Relaxed structures: NbS2Cl2

One point defect at a time was put into NbS2Cl2: S vacancy (site 1 of 2); Cl vacancy; S-on-Cl antisite. The perfect cell has 30 atoms. Its lattice was held, and the atoms relaxed.

A neutral S vacancy (site 1 of 2) in NbS2Cl2 (C2/m), 30-atom cell, relaxed in PBE+D3(BJ) (GPAW):
29
Lattice="-0.6877 -5.5338 -6.1446 -0.6877 5.5338 -6.1446 8.6092 0 -6.0339" pbc="T T T"
S 7.317 0 -16.273
S 4.643 0 -14.256
Cl 6.746 -2.296 -13.634
Cl 6.746 2.296 -13.634
S 2.974 0 -13.114
Nb 7.888 -4.099 -12.167
Nb 4.79 -1.434 -12.218
Nb 4.79 1.434 -12.218
Nb 7.888 4.099 -12.167
S 6.636 0 -11.412
S 0.396 0 -11.347
Cl 5.939 -3.232 -10.764
Cl 5.939 3.232 -10.764
Cl 2.862 -2.213 -10.75
Cl 2.862 2.213 -10.75
S 5.016 0 -10.202
S 1.484 0 -7.622
Cl 1.236 -3.246 -7.504
Cl 4.283 -2.206 -7.478
Cl 4.283 2.206 -7.478
Cl 1.236 3.246 -7.504
S 6.766 0 -6.918
Nb 2.387 -1.425 -6.009
Nb 2.387 1.425 -6.009
S 4.192 0 -5.1
Cl 0.402 -2.194 -4.727
Cl 0.402 2.194 -4.727
S 2.523 0 -3.982
S -0.166 0 -2.013

A neutral Cl vacancy in NbS2Cl2 (C2/m), 30-atom cell, spin-polarized, relaxed in PBE+D3(BJ) (GPAW):
29
Lattice="-0.6877 -5.5338 -6.1446 -0.6877 5.5338 -6.1446 8.6092 0 -6.0339" pbc="T T T"
S 7.402 -0.043 -16.269
S 4.771 -0.095 -14.219
Cl 6.761 2.332 -13.667
S 2.998 0.065 -13.212
Nb 4.827 1.438 -12.245
Nb 4.681 -1.403 -12.124
S 6.632 -0.061 -11.443
S 0.47 -0.049 -11.386
Cl 6.009 -3.212 -10.891
Cl 2.87 2.271 -10.825
Cl 5.982 3.238 -10.774
Cl 2.807 -2.314 -10.717
S 5.053 0.081 -10.163
S 2.253 0.014 -8.124
Cl 1.114 -3.139 -7.581
Cl 4.337 -2.269 -7.537
Cl 4.396 2.298 -7.483
Cl 1.279 3.228 -7.546
S 0.585 0.015 -6.974
S 6.822 0.032 -6.94
Nb -0.636 -4.145 -6.103
Nb 2.407 -1.429 -6.103
Nb 2.411 1.435 -6.081
Nb -0.686 4.084 -6.146
S 4.227 -0.004 -5.189
Cl 0.482 -2.321 -4.666
Cl 0.428 2.264 -4.693
S 2.549 -0.017 -4.06
S -0.101 -0.002 -2.026

A neutral S-on-Cl antisite in NbS2Cl2 (C2/m), 30-atom cell, spin-polarized, relaxed in PBE+D3(BJ) (GPAW):
30
Lattice="-0.6877 -5.5338 -6.1446 -0.6877 5.5338 -6.1446 8.6092 0 -6.0339" pbc="T T T"
S 7.377 0.021 -16.329
S 4.711 -0.019 -14.235
Cl 6.791 2.284 -13.617
S 6.828 -2.268 -13.544
S 3.022 -0.011 -13.119
Nb 7.854 -3.972 -12.211
Nb 4.838 -1.45 -12.204
Nb 4.825 1.424 -12.207
Nb 7.917 4.06 -12.179
S 0.413 0.035 -11.481
S 6.639 -0.005 -11.304
Cl 2.848 -2.309 -10.805
Cl 2.87 2.289 -10.807
Cl 5.942 -3.235 -10.709
Cl 5.981 3.228 -10.745
S 4.964 0.003 -10.166
S 2.27 -0.003 -8.151
Cl 1.28 -3.223 -7.591
Cl 1.26 3.236 -7.571
Cl 4.376 -2.301 -7.525
Cl 4.375 2.275 -7.527
S 0.596 -0.014 -7.015
S 6.778 -0.02 -6.881
Nb 2.419 -1.442 -6.124
Nb 2.421 1.428 -6.12
S 4.229 -0.006 -5.212
Cl 0.468 -2.29 -4.689
Cl 0.449 2.287 -4.711
S 2.549 -0.008 -4.089
S -0.173 0.008 -2.014
